Relaxed structures: AuTe2I

A uniaxial stress strained AuTe2I along [001]. Positive strain is tensile. The atoms and the rest of the lattice relaxed, so that the only stress is the imposed one.

AuTe2I (Pmma), +0.5% uniaxial strain along [001], relaxed in r2SCAN (VASP):
{"group": "Pmma", "cell": {"a": 12.941, "b": 4.091, "c": 4.83}, "sites": [["Au", "2c", 0, 0, 0.5], ["I", "2e", 0.25, 0, 0.2694], ["Te", "4j", 0.0791, 0.5, 0.8022]]}

AuTe2I (Pmma), +0.5% uniaxial strain along [001], relaxed in PBE (VASP):
{"group": "Pmma", "cell": {"a": 12.931, "b": 4.13, "c": 4.847}, "sites": [["Au", "2c", 0, 0, 0.5], ["I", "2e", 0.25, 0, 0.2594], ["Te", "4j", 0.0799, 0.5, 0.8018]]}

AuTe2I (Pmma), +1% uniaxial strain along [001], relaxed in r2SCAN (VASP):
{"group": "Pmma", "cell": {"a": 12.905, "b": 4.088, "c": 4.854}, "sites": [["Au", "2c", 0, 0, 0.5], ["I", "2e", 0.25, 0, 0.2687], ["Te", "4j", 0.079, 0.5, 0.8019]]}

AuTe2I (Pmma), +1% uniaxial strain along [001], relaxed in PBE (VASP):
{"group": "Pmma", "cell": {"a": 12.895, "b": 4.128, "c": 4.871}, "sites": [["Au", "2c", 0, 0, 0.5], ["I", "2e", 0.25, 0, 0.2586], ["Te", "4j", 0.0798, 0.5, 0.8016]]}

AuTe2I (Pmma), +1.5% uniaxial strain along [001], relaxed in r2SCAN (VASP):
{"group": "Pmma", "cell": {"a": 12.868, "b": 4.085, "c": 4.878}, "sites": [["Au", "2c", 0, 0, 0.5], ["I", "2e", 0.25, 0, 0.2679], ["Te", "4j", 0.0789, 0.5, 0.8017]]}

AuTe2I (Pmma), +1.5% uniaxial strain along [001], relaxed in PBE (VASP):
{"group": "Pmma", "cell": {"a": 12.858, "b": 4.125, "c": 4.895}, "sites": [["Au", "2c", 0, 0, 0.5], ["I", "2e", 0.25, 0, 0.2579], ["Te", "4j", 0.0796, 0.5, 0.8013]]}

AuTe2I (Pmma), +1.5% uniaxial strain along [001], other dimensions held, relaxed in r2SCAN (VASP):
{"group": "Pmma", "cell": {"a": 12.98, "b": 4.094, "c": 4.878}, "sites": [["Au", "2c", 0, 0, 0.5], ["I", "2e", 0.25, 0, 0.2691], ["Te", "4j", 0.0782, 0.5, 0.8015]]}

AuTe2I (Pmma), +1.5% uniaxial strain along [001], other dimensions held, relaxed in PBE (VASP):
{"group": "Pmma", "cell": {"a": 12.967, "b": 4.133, "c": 4.895}, "sites": [["Au", "2c", 0, 0, 0.5], ["I", "2e", 0.25, 0, 0.2579], ["Te", "4j", 0.0789, 0.5, 0.8012]]}
